Relaxed structures from a DFT study of interstitial As in BN (P63/mmc)

They can include metastable forms and reference structures, such as a clean host or a free molecule. Learned potentials proposed many of the starting structures, and made any amorphous part.

A periodic cell (AsB48N48, charge -1), relaxed in HSE06:
97
Lattice="3.7508 -6.4965 6.5286 -7.5016 0 6.5286 -5.001 -8.662 0" pbc="T T T"
B -4.995 -7.215 1.095
N -3.734 -7.944 1.177
N -2.495 -5.776 1.448
B -3.744 -5.052 1.38
N 0.006 -1.44 1.435
B -1.244 -0.718 1.367
N -3.74 -3.614 1.535
N -2.487 -1.442 1.522
B -1.247 -5.054 1.585
N -1.242 -3.608 1.587
B -2.491 -2.888 1.559
B 0.008 -2.881 1.574
As -4.964 -7.245 3.569
N 1.243 -5.065 4.827
B -3.76 -12.283 4.887
N -2.51 -11.564 4.858
N -1.261 -9.392 4.945
N 0 -7.227 4.927
B -0.006 -5.786 4.922
B -4.999 -1.462 4.909
N -5.006 -11.571 4.994
B -2.519 -10.12 4.999
N -8.758 -9.395 4.963
B -8.754 -7.943 4.98
B -1.258 -7.942 5.038
N -1.247 -5.064 5.026
B -6.264 -3.625 5.023
B -1.257 -3.623 5.019
N -5.006 -2.902 4.991
N -2.503 -2.9 5.046
B -7.499 -10.118 5.067
B -5.005 -10.131 5.137
B -6.255 -7.952 5.119
B -3.758 -7.951 5.134
N -7.539 -7.217 5.145
B -7.521 -5.778 5.091
B -5.007 -5.79 5.141
B -3.749 -3.629 5.088
N -6.261 -9.425 5.196
N -3.749 -9.431 5.193
N -2.472 -7.221 5.225
B -2.495 -5.783 5.173
N -6.284 -5.043 5.173
N -3.734 -5.047 5.229
N -5.016 -7.231 5.577
N -2.505 -14.44 7.685
N -1.242 -12.257 7.697
B -3.742 -13.716 7.917
B -2.488 -11.548 7.936
B -11.244 -9.38 7.923
B -9.996 -7.22 7.934
N -3.738 -12.273 7.996
N -10.002 -10.099 8.105
N -2.485 -10.115 8.127
B -1.238 -9.388 8.132
N -8.755 -7.937 8.127
B 0.013 -7.219 8.113
N 0.015 -5.775 8.089
N -6.24 -12.272 8.201
B -4.987 -11.551 8.152
B -7.494 -11.547 8.232
N -7.5 -10.104 8.235
N -4.99 -10.11 8.231
B -8.75 -9.38 8.158
B -6.244 -9.385 8.248
B -3.736 -9.389 8.213
N -1.234 -7.945 8.199
B -7.499 -7.219 8.208
B -2.488 -7.222 8.238
N -7.501 -5.774 8.208
N -2.488 -5.776 8.25
B -6.246 -5.052 8.23
B -1.237 -5.054 8.186
N -6.248 -3.605 8.191
N -3.746 -3.604 8.243
B -4.998 -2.882 8.188
N -6.249 -7.943 8.282
N -3.739 -7.945 8.281
B -4.994 -7.22 8.275
N -4.994 -5.773 8.284
B -3.742 -5.052 8.254
B -7.504 -14.45 11.326
N -8.758 -13.725 11.298
B -8.762 -12.279 11.329
N -7.511 -11.556 11.334
N -5.007 -7.229 11.33
N -2.503 -7.232 11.348
B -5.01 -5.786 11.319
N -6.26 -13.724 11.372
B -6.261 -12.28 11.381
B -7.519 -10.11 11.388
B -5.012 -10.113 11.423
N -6.263 -9.392 11.387
N -3.762 -9.39 11.437
B -3.755 -7.952 11.359
B -6.259 -7.95 11.381
N -5.019 -11.553 11.465

A periodic cell (AsB48N48, charge -2, net moment 1 μB), relaxed in HSE06:
97
Lattice="3.7508 -6.4965 6.5286 -7.5016 0 6.5286 -5.001 -8.662 0" pbc="T T T"
N -5.006 -5.746 1.725
B -3.753 -5.035 1.729
N -3.761 -3.596 1.703
B -2.516 -7.202 1.82
N -2.505 -5.755 1.765
B -1.256 -5.024 1.807
B -3.789 -9.388 1.893
N -6.259 -7.89 1.933
B -5.005 -7.188 1.887
N -1.274 -3.608 1.94
B -2.512 -2.874 1.863
B 0.002 -2.83 1.896
N -2.53 -1.438 1.91
B -1.207 -0.727 1.87
N -3.75 -7.893 1.963
N -5.001 -10.095 2.635
B -5 -10.089 4.401
B -6.255 -3.601 4.669
N -5.007 -2.868 4.742
B -5.001 -1.419 4.689
B -3.763 -12.253 4.839
N -5.002 -11.547 4.797
B -7.496 -10.079 4.833
N -8.762 -9.363 4.841
N -6.265 -9.36 4.79
N -3.737 -9.36 4.799
B -7.505 -5.761 4.838
N -6.254 -5.04 4.81
N -2.499 -11.535 4.864
B -2.508 -10.081 4.862
N -1.242 -9.365 4.926
B -8.757 -7.923 4.851
B -6.258 -7.937 4.858
B -3.748 -7.936 4.881
B -1.247 -7.924 4.923
N -7.511 -7.198 4.907
N -5.004 -7.202 4.895
N 0.004 -7.205 4.856
B -5.001 -5.764 4.884
B 0.001 -5.76 4.891
N -3.752 -5.034 4.917
N 1.25 -5.044 4.858
B -3.752 -3.587 4.857
B -1.239 -3.589 4.872
N -2.504 -2.869 4.875
N -2.495 -7.201 4.964
B -2.498 -5.759 4.956
N -1.248 -5.04 4.955
As -7.49 -1.426 6.885
N -5.004 -10.089 8.03
B -3.754 -9.369 8.019
N -3.753 -7.925 8.014
N -6.246 -12.259 8.094
N -3.752 -12.249 8.149
B -7.497 -11.536 8.14
B -4.998 -11.532 8.074
B -2.501 -11.531 8.147
N -7.498 -10.093 8.149
N -2.503 -10.089 8.055
B -6.255 -9.368 8.063
B -1.251 -9.37 8.124
N -6.257 -7.923 8.074
N -1.251 -7.928 8.113
B -5.005 -7.2 8.061
B -2.498 -7.206 8.06
N -4.999 -5.759 8.123
N -2.494 -5.762 8.072
B -3.746 -5.041 8.126
B -1.237 -5.044 8.11
B -7.513 -7.199 8.172
N -7.503 -5.758 8.241
N 0.005 -5.762 8.195
N -3.737 -3.603 8.207
B -3.736 -13.698 8.273
B -8.759 -9.379 8.289
N -8.756 -7.925 8.252
B 0.009 -7.216 8.253
B -6.247 -5.026 8.272
B -4.985 -2.878 8.386
N -9.97 -10.103 8.466
N -6.222 -3.615 8.455
N -3.751 -9.396 11.01
N -5.024 -7.192 11.04
N -2.485 -7.19 11.03
B -3.754 -7.929 11.122
B -7.5 -14.421 11.204
B -4.998 -10.094 11.188
B -6.254 -7.919 11.221
B -5.012 -5.76 11.229
N -8.754 -13.704 11.27
N -6.257 -13.695 11.332
N -5.005 -11.533 11.32
N -6.247 -9.367 11.267
B -8.76 -12.257 11.365
B -6.256 -12.254 11.356
N -7.503 -11.532 11.384
B -7.499 -10.086 11.384

A periodic cell (AsB48N48, charge -3), relaxed in HSE06:
97
Lattice="3.7508 -6.4965 6.5286 -7.5016 0 6.5286 -5.001 -8.662 0" pbc="T T T"
B -3.852 -9.363 1.683
N -3.746 -3.607 1.721
B -2.515 -7.214 1.844
N -2.492 -5.761 1.794
B -3.744 -5.045 1.79
B -1.24 -5.04 1.773
B -2.497 -2.876 1.842
B -1.203 -0.745 1.804
N -4.997 -5.752 1.861
N -1.243 -3.608 1.875
N -2.525 -1.457 1.913
B -4.998 -7.196 2.046
B 0.017 -2.87 2.002
N -6.255 -7.898 2.148
N -3.732 -7.898 2.07
N -4.973 -10.158 2.331
B -6.269 -3.601 4.749
B -5.016 -1.413 4.652
N -8.755 -9.368 4.825
N -1.249 -9.375 4.842
B -8.753 -7.926 4.827
N -0.002 -7.212 4.765
N -5.009 -2.871 4.785
B -3.742 -12.293 4.932
N -2.496 -11.547 4.858
B -7.509 -10.09 4.917
B -4.999 -10.105 4.916
B -2.5 -10.107 4.901
B -1.243 -7.929 4.874
B -7.505 -5.767 4.889
B 0.024 -5.767 4.885
N 1.268 -5.062 4.916
N -6.251 -5.049 4.89
B -3.764 -3.588 4.907
N -4.997 -11.555 5.002
N -6.256 -9.378 4.988
N -3.745 -9.378 4.993
B -6.253 -7.937 4.975
B -3.748 -7.938 4.985
N -7.505 -7.209 4.962
N -5.001 -7.211 5.009
N -2.496 -7.208 4.984
B -5.003 -5.768 4.961
B -2.498 -5.765 4.973
N -3.753 -5.038 4.959
N -1.246 -5.047 4.965
B -1.247 -3.603 4.981
N -2.504 -2.877 4.951
N -6.241 -12.268 8.104
B -7.5 -11.545 8.071
B -4.989 -11.544 8.145
N -10.022 -10.09 8.125
N -7.509 -10.102 8.069
N -5 -10.101 8.097
N -2.494 -10.1 8.134
B -8.78 -9.382 8.116
B -6.257 -9.376 8.075
B -3.745 -9.374 8.112
N -6.259 -7.939 8.079
N -3.742 -7.938 8.093
N -1.241 -7.941 8.125
B -7.509 -7.218 8.145
B -2.492 -7.218 8.119
N -4.994 -5.764 8.097
N -2.487 -5.768 8.076
B -1.227 -5.057 8.13
B -3.746 -5.045 8.102
N -3.748 -3.597 8.07
B -1.24 -9.38 8.165
N -8.76 -7.933 8.177
B -4.999 -7.212 8.206
N -7.494 -5.771 8.218
N 0.02 -5.773 8.239
B -6.239 -5.041 8.197
B -5.006 -2.863 8.156
N -3.742 -12.26 8.265
B -2.491 -11.538 8.262
B 0.018 -7.23 8.27
N -6.243 -3.606 8.278
B -3.719 -13.712 8.399
N -5.062 -7.219 10.673
N -2.462 -7.197 10.893
B -7.486 -14.419 11.011
N -8.726 -13.674 10.972
B -6.245 -7.918 11.031
N -3.75 -9.414 11.111
N -6.238 -13.698 11.215
B -8.747 -12.279 11.197
B -4.992 -10.099 11.194
N -6.253 -9.375 11.165
B -3.797 -7.912 11.216
B -6.251 -12.26 11.269
N -7.497 -11.534 11.254
N -5.001 -11.544 11.328
B -7.494 -10.092 11.276
B -4.933 -5.856 11.366
As -4.064 -7.023 13.033

A periodic cell (AsB48N48, charge +3), relaxed in DD-RSH-CAM:
97
Lattice="3.7508 -6.4965 6.5286 -7.5016 0 6.5286 -5.001 -8.662 0" pbc="T T T"
B -1.238 -5.059 1.691
N -1.256 -3.623 1.693
B -2.498 -2.905 1.743
B -0.003 -2.919 1.688
N -2.502 -5.783 1.809
N -3.757 -3.627 1.782
N -2.502 -1.454 1.785
N -0.008 -1.462 1.81
B -3.752 -9.448 1.871
B -2.457 -7.209 1.872
B -3.715 -5.035 1.893
B -1.261 -0.787 1.899
N -6.225 -7.929 2.022
N -3.796 -7.929 2.007
N -5.01 -5.83 2.012
B -5.006 -7.227 2.807
N -4.992 -7.22 4.377
B -3.741 -12.273 4.793
N -2.485 -11.556 4.775
B -2.475 -10.115 4.845
N -3.737 -9.385 4.827
B -6.291 -7.968 4.76
B -3.692 -7.968 4.753
N -7.494 -7.22 4.83
N -2.491 -7.221 4.843
B -7.502 -5.768 4.847
B -4.992 -5.719 4.758
N -6.241 -5.051 4.835
N 1.265 -5.054 4.769
N -4.989 -11.549 4.876
B -7.504 -10.111 4.919
B -4.99 -10.117 4.859
N -8.746 -9.382 4.895
N -6.242 -9.381 4.856
N -1.237 -9.388 4.874
B -8.758 -7.947 4.854
B -1.227 -7.948 4.886
N 0.011 -7.219 4.878
B -2.482 -5.77 4.875
B 0.012 -5.778 4.854
N -3.745 -5.052 4.855
N -1.24 -5.054 4.897
B -6.246 -3.592 4.89
B -3.744 -3.594 4.923
B -1.241 -3.61 4.91
N -4.994 -2.881 4.91
N -2.491 -2.886 4.937
B -4.998 -1.439 4.873
As -1.269 -13.733 7.179
N -6.265 -12.279 8.143
B -7.519 -11.556 8.115
N -7.52 -10.111 8.138
B -6.267 -9.39 8.132
N -3.758 -7.954 8.106
N -6.263 -7.949 8.107
B -5.01 -7.229 8.095
B -2.508 -7.23 8.128
N -7.509 -5.784 8.144
N -5.008 -5.788 8.06
N -2.505 -5.788 8.091
B -6.253 -5.068 8.104
B -3.758 -5.064 8.077
N -6.261 -3.622 8.138
N -3.764 -3.618 8.089
B -5.011 -2.908 8.146
B -5.035 -11.546 8.198
N -10.019 -10.114 8.245
N -5.015 -10.114 8.153
B -8.759 -9.396 8.214
B -3.771 -9.389 8.175
N -1.252 -7.956 8.195
B -7.501 -7.223 8.163
B -1.269 -5.057 8.156
N -3.769 -12.277 8.33
N -2.51 -10.122 8.273
B -1.258 -9.391 8.264
N -8.766 -7.947 8.253
B -0.012 -7.232 8.261
N -0.005 -5.783 8.266
B -3.813 -13.702 8.41
B -2.555 -11.527 8.41
N -8.742 -13.715 11.004
B -8.739 -12.268 11.148
B -4.997 -5.779 11.141
B -7.491 -14.44 11.151
N -6.25 -13.716 11.307
B -6.242 -12.27 11.321
N -7.494 -11.555 11.303
B -3.745 -7.94 11.325
N -4.991 -7.212 11.298
N -2.496 -7.211 11.312
N -4.992 -11.551 11.391
B -7.486 -10.108 11.379
B -4.993 -10.102 11.403
N -6.241 -9.384 11.41
N -3.743 -9.379 11.405
B -6.242 -7.942 11.378

A periodic cell (AsB48N48, charge +2, net moment 1 μB), relaxed in DD-RSH-CAM:
97
Lattice="3.7508 -6.4965 6.5286 -7.5016 0 6.5286 -5.001 -8.662 0" pbc="T T T"
B -1.247 -5.067 1.697
N -1.255 -3.623 1.69
B -2.497 -2.906 1.733
B 0 -2.907 1.692
N -2.503 -5.793 1.834
N -3.754 -3.632 1.768
N -2.496 -1.455 1.769
N 0 -1.457 1.833
B -3.739 -9.406 1.911
B -2.488 -7.241 1.916
B -3.719 -5.054 1.888
B -1.248 -0.774 1.893
N -6.233 -7.933 2.043
N -5.012 -5.82 2.033
N -3.724 -7.971 2.185
B -4.95 -7.26 2.701
N -4.989 -7.221 4.4
B -3.74 -12.274 4.731
N -2.484 -11.554 4.705
B -3.698 -7.965 4.743
N 1.263 -5.056 4.685
B -2.477 -10.112 4.822
B -6.271 -7.962 4.757
N -7.488 -7.223 4.841
B 0.012 -5.78 4.813
B -4.988 -5.738 4.757
N -6.236 -5.054 4.848
N -4.985 -11.553 4.855
B -7.497 -10.111 4.918
B -4.984 -10.116 4.858
N -8.741 -9.385 4.895
N -6.237 -9.382 4.861
N -3.734 -9.388 4.851
N -1.235 -9.389 4.864
B -8.75 -7.948 4.859
B -1.229 -7.947 4.885
N -2.488 -7.222 4.871
N 0.015 -7.22 4.86
B -7.497 -5.773 4.859
B -2.481 -5.776 4.879
N -3.742 -5.056 4.864
N -1.237 -5.056 4.885
B -6.24 -3.598 4.897
B -3.74 -3.601 4.923
B -1.237 -3.612 4.895
N -4.99 -2.885 4.912
N -2.487 -2.889 4.934
B -4.993 -1.441 4.871
As -1.639 -13.517 6.989
B -7.515 -11.558 8.115
N -7.512 -10.115 8.131
B -6.265 -9.392 8.133
N -6.261 -7.951 8.096
N -3.755 -7.955 8.112
B -7.51 -7.23 8.147
B -5.009 -7.231 8.089
B -2.504 -7.232 8.128
N -7.509 -5.787 8.138
N -5.007 -5.789 8.052
N -2.502 -5.789 8.092
B -6.258 -5.066 8.095
B -3.757 -5.064 8.068
N -6.259 -3.621 8.13
N -3.761 -3.619 8.076
B -5.01 -2.897 8.128
N -6.263 -12.281 8.174
N -10.012 -10.114 8.227
N -5.012 -10.114 8.187
B -8.758 -9.396 8.199
B -3.767 -9.391 8.2
N -8.762 -7.952 8.238
N -1.248 -7.958 8.191
B -1.264 -5.06 8.18
B -5.032 -11.548 8.273
N -2.509 -10.121 8.307
B -1.253 -9.397 8.265
B -0.004 -7.235 8.262
N -0.004 -5.785 8.298
B -3.808 -13.709 8.497
N -3.781 -12.27 8.473
B -2.549 -11.528 8.496
N -8.735 -13.718 10.985
B -8.734 -12.264 11.101
B -4.998 -5.785 11.087
B -7.482 -14.444 11.168
N -6.242 -13.719 11.304
B -6.237 -12.276 11.324
N -7.491 -11.556 11.281
B -3.737 -7.941 11.316
N -4.987 -7.214 11.267
N -2.489 -7.216 11.297
N -4.989 -11.553 11.408
B -7.485 -10.108 11.364
B -4.989 -10.105 11.408
N -6.237 -9.386 11.402
N -3.739 -9.381 11.409
B -6.239 -7.943 11.357

A periodic cell (AsB48N48, charge +1, net moment 2 μB), relaxed in DD-RSH-CAM:
97
Lattice="3.7508 -6.4965 6.5286 -7.5016 0 6.5286 -5.001 -8.662 0" pbc="T T T"
B -5.047 -7.199 1.079
N -3.762 -7.941 1.164
B -1.263 -0.732 1.349
N -2.505 -5.777 1.391
B -3.756 -5.048 1.365
N -0.007 -1.452 1.38
B -1.252 -5.057 1.534
N -3.753 -3.619 1.531
N -1.254 -3.616 1.545
B -2.502 -2.894 1.537
B -0.004 -2.897 1.525
N -2.5 -1.449 1.515
As -4.393 -7.567 3.282
B -3.761 -12.245 4.937
N -2.509 -11.522 4.927
N -8.754 -9.36 4.931
B -8.754 -7.919 4.928
N 1.239 -5.025 4.869
B -6.257 -3.584 4.948
N -5.005 -2.867 4.944
B -5.005 -1.422 4.883
N -5.009 -11.522 5.027
B -7.511 -10.084 5.027
N -1.258 -9.359 5.037
N -0.008 -7.192 4.968
B -7.505 -5.75 5
B -0.009 -5.748 4.959
N -1.262 -5.031 5.041
B -3.757 -3.581 5.034
B -1.259 -3.585 5.021
N -2.507 -2.863 5.014
B -2.499 -10.093 5.103
B -1.242 -7.919 5.125
N -7.5 -7.197 5.052
N -6.25 -5.032 5.063
B -5.006 -10.094 5.194
N -6.257 -9.365 5.171
B -6.283 -7.931 5.239
B -5.007 -5.724 5.243
B -2.498 -5.748 5.207
N -3.754 -5.026 5.179
N -3.745 -9.382 5.344
N -5.002 -7.2 5.395
N -2.483 -7.195 5.355
B -3.714 -7.942 5.475
N -2.528 -14.443 7.728
N -1.266 -12.256 7.741
B -11.257 -9.416 7.846
B -9.983 -7.211 7.853
B -3.769 -13.719 7.958
N -3.754 -12.279 8.047
B -2.513 -11.546 7.981
N -10.014 -10.109 8.027
N -8.764 -7.944 8.04
B -8.759 -9.39 8.091
B -1.251 -9.392 8.148
B -0.001 -7.227 8.126
N -0.002 -5.783 8.116
N -6.258 -3.613 8.145
B -5.006 -2.895 8.14
N -6.257 -12.277 8.216
B -7.509 -11.554 8.22
B -5.006 -11.559 8.182
N -7.514 -10.108 8.202
N -5.007 -10.116 8.245
N -2.502 -10.116 8.159
B -6.259 -9.391 8.243
B -3.755 -9.396 8.243
N -1.249 -7.95 8.216
N -6.263 -7.946 8.248
B -7.51 -7.223 8.162
N -7.51 -5.781 8.159
B -6.258 -5.057 8.205
B -1.252 -5.059 8.209
N -3.758 -3.614 8.222
N -3.754 -7.95 8.279
B -5.008 -7.225 8.285
B -2.499 -7.225 8.266
N -5.009 -5.781 8.266
N -2.502 -5.781 8.268
B -3.755 -5.059 8.262
B -7.505 -14.412 11.331
N -8.76 -13.688 11.336
N -5.01 -7.196 11.346
B -5.013 -5.751 11.349
N -6.25 -13.693 11.368
B -8.757 -12.241 11.372
B -6.255 -12.247 11.374
N -7.505 -11.521 11.37
N -5 -11.53 11.416
B -7.507 -10.078 11.433
B -5.004 -10.084 11.396
N -6.256 -9.361 11.398
N -3.754 -9.361 11.394
B -6.261 -7.917 11.405
B -3.757 -7.917 11.353
N -2.503 -7.195 11.35

A periodic cell (AsB48N48, net moment 1 μB), relaxed in DD-RSH-CAM:
97
Lattice="3.7508 -6.4965 6.5286 -7.5016 0 6.5286 -5.001 -8.662 0" pbc="T T T"
B -4.981 -7.208 1.058
N -3.728 -7.947 1.155
N -2.498 -5.776 1.445
B -3.741 -5.048 1.358
N 0.01 -1.441 1.423
B -1.24 -0.723 1.355
N -3.74 -3.611 1.512
B -2.489 -2.886 1.538
N -2.485 -1.438 1.502
B -1.247 -5.055 1.575
N -1.242 -3.608 1.572
B 0.008 -2.884 1.561
As -5.127 -7.314 3.486
N 1.242 -5.061 4.849
B -3.758 -12.279 4.901
N -2.509 -11.553 4.868
N -0.002 -7.228 4.923
B -0.005 -5.785 4.925
B -5.003 -1.455 4.93
N -5.006 -11.565 5.002
B -2.507 -10.115 4.991
N -8.759 -9.397 4.991
N -1.256 -9.391 4.951
B -8.765 -7.947 5.015
B -1.246 -7.949 5.03
N -1.252 -5.064 5.014
B -6.257 -3.62 5.023
B -1.257 -3.621 5.022
N -5.006 -2.901 5.003
B -7.508 -10.124 5.092
B -5.02 -10.129 5.147
B -6.276 -7.968 5.111
B -7.524 -5.791 5.115
B -3.754 -3.618 5.091
N -2.507 -2.905 5.051
N -6.268 -9.433 5.231
N -3.754 -9.403 5.174
N -7.546 -7.221 5.185
N -2.48 -7.224 5.22
B -2.493 -5.78 5.169
N -6.264 -5.057 5.179
N -3.74 -5.052 5.236
B -3.714 -7.963 5.306
B -4.998 -5.75 5.304
N -4.996 -7.225 5.501
N -2.491 -14.433 7.701
N -1.241 -12.251 7.671
B -3.743 -13.711 7.905
B -2.487 -11.543 7.903
B -11.239 -9.384 7.896
B -9.991 -7.22 7.917
N -3.736 -12.271 7.983
B -4.987 -11.551 8.139
N -10 -10.101 8.089
N -2.486 -10.112 8.096
B -8.748 -9.382 8.142
B -1.237 -9.385 8.102
N -8.754 -7.939 8.116
B 0.014 -7.217 8.092
N 0.019 -5.772 8.074
N -6.238 -12.271 8.192
B -7.493 -11.548 8.221
N -7.498 -10.105 8.222
N -4.989 -10.11 8.214
B -6.244 -9.385 8.234
B -3.737 -9.39 8.199
N -1.234 -7.942 8.173
B -7.5 -7.22 8.196
B -2.486 -7.22 8.23
N -7.5 -5.774 8.198
N -2.486 -5.775 8.243
B -6.248 -5.051 8.226
B -1.234 -5.052 8.177
N -6.247 -3.605 8.18
N -3.744 -3.607 8.235
B -4.996 -2.883 8.177
N -6.248 -7.942 8.269
N -3.738 -7.945 8.259
B -4.995 -7.222 8.271
N -4.995 -5.774 8.271
B -3.741 -5.051 8.256
N -8.759 -13.722 11.327
N -5.004 -7.228 11.348
B -5.009 -5.784 11.341
B -7.505 -14.448 11.356
N -6.261 -13.722 11.403
B -8.759 -12.275 11.35
B -6.257 -12.28 11.404
N -7.508 -11.555 11.355
B -7.507 -10.113 11.401
B -5.006 -10.116 11.433
N -6.256 -9.392 11.396
N -3.754 -9.397 11.438
B -3.753 -7.954 11.374
B -6.254 -7.949 11.39
N -2.504 -7.231 11.37
N -5.008 -11.556 11.481

A periodic cell (AsB48N48, charge -1), relaxed in DD-RSH-CAM:
97
Lattice="3.7508 -6.4965 6.5286 -7.5016 0 6.5286 -5.001 -8.662 0" pbc="T T T"
B -4.995 -7.216 1.11
N -3.735 -7.944 1.189
N -2.494 -5.776 1.446
B -3.744 -5.053 1.381
N 0.007 -1.44 1.435
B -1.243 -0.718 1.37
N -3.74 -3.614 1.525
B -2.491 -2.888 1.547
N -2.488 -1.442 1.514
B -1.246 -5.054 1.573
N -1.242 -3.608 1.574
B 0.008 -2.882 1.565
As -4.966 -7.243 3.564
N 1.243 -5.065 4.842
B -3.76 -12.283 4.901
N -2.509 -11.565 4.873
N 0 -7.227 4.931
B -0.006 -5.786 4.93
B -4.999 -1.462 4.921
N -5.007 -11.57 5.001
B -2.519 -10.121 5.005
N -8.757 -9.395 4.975
N -1.262 -9.392 4.951
B -8.755 -7.943 4.989
B -1.258 -7.941 5.038
N -1.247 -5.063 5.029
B -6.265 -3.625 5.025
B -1.256 -3.623 5.025
N -5.006 -2.902 4.999
B -7.498 -10.119 5.072
B -5.005 -10.13 5.136
B -6.256 -7.952 5.12
B -3.756 -7.952 5.13
N -7.539 -7.217 5.146
B -7.521 -5.778 5.089
B -5.007 -5.788 5.14
B -3.748 -3.629 5.092
N -2.503 -2.9 5.051
N -6.261 -9.424 5.195
N -3.749 -9.43 5.19
N -2.472 -7.221 5.219
B -2.495 -5.783 5.168
N -6.283 -5.043 5.171
N -3.735 -5.047 5.226
N -5.016 -7.23 5.565
N -2.504 -14.44 7.697
N -1.242 -12.258 7.709
B -3.741 -13.716 7.922
B -2.488 -11.549 7.938
B -11.245 -9.38 7.928
B -9.996 -7.22 7.936
N -3.739 -12.273 7.997
B -4.987 -11.551 8.145
N -10.001 -10.1 8.101
N -2.486 -10.114 8.116
B -1.238 -9.388 8.119
N -8.754 -7.938 8.118
B 0.013 -7.219 8.104
N 0.014 -5.775 8.084
N -6.24 -12.272 8.195
B -7.494 -11.547 8.225
N -7.5 -10.104 8.227
N -4.99 -10.11 8.219
B -8.75 -9.38 8.151
B -6.245 -9.385 8.235
B -3.737 -9.388 8.198
N -1.234 -7.945 8.185
B -7.498 -7.219 8.194
B -2.488 -7.222 8.225
N -7.5 -5.774 8.195
N -2.488 -5.776 8.242
B -6.246 -5.052 8.219
B -3.742 -5.052 8.247
B -1.237 -5.054 8.18
N -6.247 -3.605 8.182
N -3.746 -3.604 8.238
B -4.997 -2.882 8.181
N -6.248 -7.942 8.268
N -3.739 -7.945 8.268
B -4.993 -7.22 8.265
N -4.994 -5.773 8.274
B -7.504 -14.45 11.345
N -8.758 -13.726 11.318
B -8.762 -12.279 11.348
N -7.511 -11.556 11.348
N -5.007 -7.23 11.341
B -5.01 -5.786 11.336
N -6.26 -13.724 11.387
B -6.261 -12.28 11.393
B -7.519 -10.11 11.397
B -5.012 -10.113 11.427
N -6.263 -9.392 11.391
N -3.762 -9.39 11.441
B -3.755 -7.952 11.37
B -6.259 -7.949 11.388
N -2.502 -7.233 11.363
N -5.019 -11.553 11.469

A periodic cell (AsB48N48, charge -2, net moment 1 μB), relaxed in DD-RSH-CAM:
97
Lattice="3.7508 -6.4965 6.5286 -7.5016 0 6.5286 -5.001 -8.662 0" pbc="T T T"
N -5.007 -5.746 1.733
B -3.755 -5.034 1.736
N -3.764 -3.595 1.715
B -2.515 -7.202 1.822
N -2.508 -5.756 1.771
B -1.259 -5.026 1.813
B -3.781 -9.387 1.891
N -6.258 -7.889 1.935
B -5.004 -7.188 1.885
N -1.276 -3.612 1.945
B -2.512 -2.876 1.865
B 0.001 -2.834 1.892
N -2.535 -1.44 1.917
B -1.216 -0.725 1.87
N -3.749 -7.891 1.963
N -5.001 -10.092 2.621
B -5.001 -10.089 4.391
B -6.258 -3.598 4.671
N -5.008 -2.869 4.738
B -5.003 -1.419 4.685
B -3.766 -12.254 4.824
N -5.002 -11.545 4.788
N -2.501 -11.535 4.847
B -7.496 -10.078 4.819
B -2.508 -10.081 4.846
N -8.762 -9.364 4.823
N -6.264 -9.36 4.781
N -3.738 -9.363 4.791
B -8.757 -7.923 4.834
B -6.257 -7.937 4.843
N 0.003 -7.204 4.842
B -7.504 -5.761 4.827
N -6.253 -5.037 4.803
N 1.252 -5.044 4.84
B -3.752 -3.586 4.846
N -1.241 -9.366 4.906
B -3.746 -7.94 4.866
B -1.248 -7.924 4.903
N -7.51 -7.199 4.884
N -5.001 -7.204 4.88
N -2.496 -7.2 4.945
B -5.002 -5.766 4.871
B -2.498 -5.758 4.934
B 0.002 -5.759 4.873
N -3.753 -5.034 4.902
N -1.248 -5.04 4.933
B -1.238 -3.588 4.856
N -2.504 -2.869 4.858
As -7.491 -1.415 6.891
B -3.755 -9.367 8.047
N -3.753 -7.924 8.04
N -6.244 -12.258 8.109
B -4.996 -11.532 8.095
N -5.003 -10.09 8.059
N -2.505 -10.088 8.081
B -6.254 -9.369 8.088
B -1.253 -9.369 8.145
N -6.256 -7.924 8.098
N -1.252 -7.928 8.131
B -5.005 -7.201 8.085
B -2.498 -7.207 8.082
N -4.996 -5.761 8.14
N -2.495 -5.762 8.088
B -3.745 -5.039 8.14
B -1.239 -5.043 8.125
N -3.751 -12.25 8.165
B -7.495 -11.536 8.153
B -2.502 -11.529 8.163
N -7.496 -10.094 8.164
B -7.511 -7.198 8.19
N 0.003 -5.76 8.206
N -3.736 -3.601 8.214
B -3.736 -13.699 8.28
B -8.757 -9.379 8.296
N -8.753 -7.925 8.264
B 0.008 -7.214 8.262
N -7.502 -5.757 8.255
B -6.245 -5.027 8.281
B -4.987 -2.88 8.386
N -9.965 -10.106 8.469
N -6.222 -3.618 8.46
N -3.753 -9.394 11.011
N -5.024 -7.194 11.037
N -2.484 -7.19 11.026
B -3.753 -7.927 11.136
B -7.502 -14.423 11.199
B -4.996 -10.094 11.189
B -6.254 -7.918 11.219
B -5.011 -5.763 11.221
N -8.755 -13.703 11.262
N -6.258 -13.696 11.318
B -6.255 -12.255 11.344
N -5.004 -11.534 11.311
N -6.246 -9.367 11.264
B -8.76 -12.257 11.352
N -7.503 -11.533 11.368
B -7.498 -10.086 11.37
